Relaxed structures: Mg2Ga9Al

One point defect at a time was put into Mg2Ga9Al: Mg vacancy; Ga vacancy (site 1 of 4). The perfect cell has 24 atoms. Its lattice was held, and the atoms relaxed.

Mg2Ga9Al (P4/mmm), relaxed in r2SCAN (VASP):
{"group": "P4/mmm", "cell": {"a": 4.088, "c": 12.57}, "sites": [["Al", "1a", 0, 0, 0], ["Ga", "1c", 0.5, 0.5, 0], ["Ga", "2e", 0, 0.5, 0.5], ["Ga", "2h", 0.5, 0.5, 0.3356], ["Ga", "4i", 0, 0.5, 0.1644], ["Mg", "2g", 0, 0, 0.3339]]}

Mg2Ga9Al (P4/mmm), relaxed in PBEsol (GPAW):
{"group": "P4/mmm", "cell": {"a": 4.101, "c": 12.64}, "sites": [["Al", "1a", 0, 0, 0], ["Ga", "1c", 0.5, 0.5, 0], ["Ga", "2e", 0, 0.5, 0.5], ["Ga", "2h", 0.5, 0.5, 0.3349], ["Ga", "4i", 0, 0.5, 0.165], ["Mg", "2g", 0, 0, 0.3337]]}

A neutral Mg vacancy in Mg2Ga9Al (P4/mmm), 24-atom cell, relaxed in r2SCAN (VASP):
{"group": "I4mm", "cell": {"a": 5.781, "c": 25.141}, "sites": [["Al", "2a", 0, 0, 0.0001], ["Al", "2a", 0, 0, 0.493], ["Ga", "4b", 0, 0.5, 0.1701], ["Ga", "4b", 0, 0.5, 0.3328], ["Ga", "4b", 0, 0.5, 0.4986], ["Ga", "8c", 0.2386, 0.2386, 0.7542], ["Ga", "8c", 0.2406, 0.2406, 0.9139], ["Ga", "8c", 0.2491, 0.2491, 0.582], ["Mg", "2a", 0, 0, 0.1715], ["Mg", "2a", 0, 0, 0.3326], ["Mg", "2a", 0, 0, 0.6669]]}

A neutral Mg vacancy in Mg2Ga9Al (P4/mmm), 24-atom cell, relaxed in PBEsol (GPAW):
{"group": "I4mm", "cell": {"a": 5.8, "c": 25.28}, "sites": [["Al", "2a", 0, 0, 0.4941], ["Al", "2a", 0, 0, 0.9999], ["Ga", "4b", 0, 0.5, 0.1697], ["Ga", "4b", 0, 0.5, 0.3331], ["Ga", "4b", 0, 0.5, 0.4981], ["Ga", "8c", 0.2397, 0.2397, 0.7543], ["Ga", "8c", 0.2416, 0.2416, 0.9137], ["Ga", "8c", 0.2495, 0.2495, 0.5822], ["Mg", "2a", 0, 0, 0.1711], ["Mg", "2a", 0, 0, 0.3328], ["Mg", "2a", 0, 0, 0.6669]]}

A neutral Ga vacancy (site 1 of 4) in Mg2Ga9Al (P4/mmm), 24-atom cell, relaxed in r2SCAN (VASP):
{"group": "I4/mmm", "cell": {"a": 5.781, "c": 25.141}, "sites": [["Al", "4c", 0, 0.5, 0], ["Ga", "2a", 0, 0, 0], ["Ga", "4e", 0, 0, 0.1585], ["Ga", "4e", 0, 0, 0.3316], ["Ga", "8f", 0.25, 0.25, 0.25], ["Ga", "16m", 0.2396, 0.2396, 0.4229], ["Mg", "8g", 0, 0.5, 0.1646]]}

A neutral Ga vacancy (site 1 of 4) in Mg2Ga9Al (P4/mmm), 24-atom cell, relaxed in PBEsol (GPAW):
{"group": "I4/mmm", "cell": {"a": 5.8, "c": 25.28}, "sites": [["Al", "4c", 0, 0.5, 0], ["Ga", "2a", 0, 0, 0], ["Ga", "4e", 0, 0, 0.1597], ["Ga", "4e", 0, 0, 0.3322], ["Ga", "8f", 0.25, 0.25, 0.25], ["Ga", "16m", 0.2408, 0.2408, 0.4227], ["Mg", "8g", 0, 0.5, 0.1644]]}
